Relaxed structures: K2ZnHgBr6

In K2ZnHgBr6 at 4.5 GPa, every K atom was replaced by Na, Cs or Tl. Each began in the structure of K2ZnHgBr6, and the atoms and the lattice relaxed at 4.5 GPa within its symmetry.

Na2ZnHgBr6 (P4/mmm), at 4.5 GPa, relaxed in PBEsol (VASP):
{"group": "P4/mmm", "cell": {"a": 5.14, "c": 10.295}, "sites": [["Br", "2e", 0, 0.5, 0.5], ["Br", "2f", 0, 0.5, 0], ["Br", "2h", 0.5, 0.5, 0.2667], ["Hg", "1c", 0.5, 0.5, 0], ["Na", "2g", 0, 0, 0.298], ["Zn", "1d", 0.5, 0.5, 0.5]]}

Tl2ZnHgBr6 (P4/mmm), at 4.5 GPa, relaxed in PBEsol (VASP):
{"group": "P4/mmm", "cell": {"a": 5.141, "c": 10.257}, "sites": [["Br", "2e", 0, 0.5, 0.5], ["Br", "2f", 0, 0.5, 0], ["Br", "2h", 0.5, 0.5, 0.2653], ["Hg", "1c", 0.5, 0.5, 0], ["Tl", "2g", 0, 0, 0.2709], ["Zn", "1d", 0.5, 0.5, 0.5]]}
